Relaxed structures: WS2

In WS2, every S atom was replaced by O, Se or Te. Each began in the structure of WS2, and the atoms and the lattice relaxed within its symmetry.

WO2 (P63/mmc), relaxed in rev-vdW-DF2 (VASP):
{"group": "P6_3/mmc", "cell": {"a": 2.832, "c": 10.04}, "sites": [["O", "4f", "1/3", "2/3", 0.6267], ["W", "2c", "1/3", "2/3", 0.25]]}

WO2 (P63/mmc), relaxed in optB88-vdW (CP2K):
{"group": "P6_3/mmc", "cell": {"a": 2.829, "c": 10.008}, "sites": [["O", "4f", "1/3", "2/3", 0.6271], ["W", "2c", "1/3", "2/3", 0.25]]}

WTe2 (P63/mmc), relaxed in optB88-vdW (CP2K):
{"group": "P6_3/mmc", "cell": {"a": 3.599, "c": 14.407}, "sites": [["Te", "4f", "1/3", "2/3", 0.6237], ["W", "2c", "1/3", "2/3", 0.25]]}

WSe2 (P63/mmc), held on the lattice of WS2, relaxed in optB88-vdW (CP2K):
{"group": "P6_3/mmc", "cell": {"a": 3.19, "c": 12.516}, "sites": [["Se", "4f", "1/3", "2/3", 0.6127], ["W", "2c", "1/3", "2/3", 0.25]]}
